Relaxed structures: Zr3TiTa6Si8

In Zr3TiTa6Si8, every Ti atom was replaced by V or Nb. Each began in the structure of Zr3TiTa6Si8, and the atoms and the lattice relaxed within its symmetry.

Zr3TiTa6Si8 (P1), relaxed in PBEsol:
18
Lattice="6.7936 0.0008 0.0057 0.0008 6.7938 0.0062 -2.1968 0.0054 6.2543" pbc="T T T"
Zr 4.53 2.239 0.389
Si -0.182 4.275 0.838
Si 2.532 0.194 0.943
Ta 4.574 5.593 1.544
Ta 1.137 2.19 1.587
Si 3.116 3.655 2.23
Si 5.919 0.855 2.323
Ti 1.137 5.626 2.765
Ta -1.094 3.402 3.128
Zr 3.429 1.15 3.504
Si -1.271 5.932 3.935
Si 1.459 3.2 4.013
Ta 0.039 1.213 4.72
Ta 3.472 4.618 4.666
Si 4.798 2.544 5.447
Si 2.021 6.559 5.35
Zr 0.064 4.555 5.88
Ta -2.194 6.796 6.26

Zr3VTa6Si8 (P1), spin-polarized, relaxed in r2SCAN (doubtful):
18
Lattice="6.8322 -0.0007 -0.0022 -0.0007 6.816 0.0217 -2.2166 0.0201 6.2839" pbc="T T T"
Ta 0.008 6.809 0.025
Zr 4.563 2.245 0.389
Si -0.165 4.288 0.853
Si 2.539 0.158 0.966
Ta 4.627 5.607 1.55
Ta 1.15 2.183 1.588
Si 3.131 3.679 2.239
Si 5.964 0.856 2.336
V 1.04 5.693 2.823
Ta -1.102 3.414 3.144
Zr 3.451 1.158 3.516
Si 1.46 3.241 4.005
Si -1.289 5.966 3.963
Ta 0.037 1.231 4.745
Ta 3.488 4.645 4.685
Si 2.026 6.593 5.394
Si 4.824 2.568 5.471
Zr 0.059 4.583 5.908

Zr3NbTa6Si8 (P1), relaxed in r2SCAN:
18
Lattice="6.8199 0.0048 0.0068 0.0048 6.8243 0.0033 -2.2043 0.0014 6.2991" pbc="T T T"
Ta 0 -0.001 0
Zr 4.551 2.253 0.391
Si -0.201 4.282 0.828
Si 2.554 0.213 0.931
Ta 1.144 2.203 1.601
Ta 4.591 5.625 1.565
Si 5.947 0.863 2.344
Si 3.129 3.675 2.251
Nb 1.135 5.642 2.766
Ta -1.091 3.42 3.155
Zr 3.441 1.153 3.532
Si 1.479 3.2 4.045
Si -1.289 5.968 3.962
Ta 0.046 1.212 4.744
Ta 3.495 4.636 4.7
Si 2.034 6.581 5.397
Si 4.832 2.556 5.491
Zr 0.065 4.575 5.922
